Relaxed structures: PbSeO3

In PbSeO3, one Pb atom in 6 was replaced by In or Au. All runs used one cell of 30 atoms, in which the atoms and the lattice relaxed.

PbSeO3 (P21/m), relaxed in rVV10:
{"group": "P2_1/m", "cell": {"a": 4.535, "b": 5.611, "c": 6.698, "beta": 106.74}, "sites": [["O", "2e", 0.3126, 0.25, 0.8871], ["O", "4f", 0.1941, 0.5117, 0.3331], ["Pb", "2e", 0.3573, 0.75, 0.6964], ["Se", "2e", 0.0823, 0.75, 0.1584]]}

Au substituting for Pb in PbSeO3 (P21/m), 1 in 6, spin-polarized, relaxed in rVV10:
30
Lattice="4.4059 5.5606 0.0418 1.8288 -5.6205 -6.7112 -2.5935 5.5131 -6.6277" pbc="T T T"
Pb 1.482 1.336 -11.11
O -0.489 -0.211 -11.007
O 1.177 5.668 -9.021
O 1.171 2.755 -8.878
Au -0.555 4.099 -8.79
O 1.534 0.086 -8.727
Pb 3.918 4.062 -8.59
O 1.853 8.269 -8.493
Se 1.514 1.466 -7.654
Se 1.638 6.718 -7.654
O 3.196 1.713 -7.42
O 3.264 6.252 -7.37
O 4.67 3.863 -6.158
O 4.713 -1.128 -6.052
Se 1.948 -1.52 -5.83
Se 1.972 9.804 -5.564
O 0.272 4 -5.495
Se 1.98 4.106 -5.315
O 1.966 -0.016 -4.944
Pb 4.104 1.233 -4.747
O 1.951 8.303 -4.686
O 2.093 -2.718 -4.573
Pb -0.25 1.437 -4.641
O 2.248 2.793 -4.152
O 2.171 5.455 -4.207
O 0.329 -0.055 -2.271
O -0.287 2.55 -2.342
Pb 2.275 4.088 -1.932
Se 0.065 1.328 -1.148
O 1.631 1.789 -0.634
